Relaxed structures: In2Ga2SSe5

In In2Ga2SSe5, every In atom was replaced by Al or Sb. Each began in the structure of In2Ga2SSe5, and the atoms and the lattice relaxed within its symmetry.

In2Ga2SSe5 (Cm), unstable to distortion according to a learned potential, relaxed in r2SCAN+D3(BJ) (VASP):
{"group": "Cm", "cell": {"a": 19.946, "b": 3.725, "c": 6.821, "beta": 109.49}, "sites": [["Ga", "2a", 0.0939, 0.5, 0.9617], ["Ga", "2a", 0.1022, 0, 0.4683], ["In", "2a", 0.4015, 0, 0.072], ["In", "2a", 0.4087, 0.5, 0.5782], ["S", "2a", 0.0053, 0, 0.9398], ["Se", "2a", 0.0041, 0.5, 0.4396], ["Se", "2a", 0.1601, 0, 0.8437], ["Se", "2a", 0.1614, 0.5, 0.3368], ["Se", "2a", 0.3297, 0.5, 0.1823], ["Se", "2a", 0.3331, 0, 0.6777]]}

Al2Ga2SSe5 (Cm), unstable to distortion according to a learned potential, relaxed in rev-vdW-DF2 (VASP):
{"group": "Cm", "cell": {"a": 19.675, "b": 3.677, "c": 6.525, "beta": 109.09}, "sites": [["Al", "2a", 0.3981, 0, 0.7165], ["Al", "2a", 0.4094, 0.5, 0.2307], ["Ga", "2a", 0.0912, 0.5, 0.2296], ["Ga", "2a", 0.0995, 0, 0.738], ["S", "2a", 0.0003, 0, 0.0734], ["Se", "2a", 0.1627, 0, 0.4768], ["Se", "2a", 0.1634, 0.5, 0.9869], ["Se", "2a", 0.3359, 0.5, 0.483], ["Se", "2a", 0.3417, 0, 0.999], ["Se", "2a", 0.4977, 0, 0.5662]]}
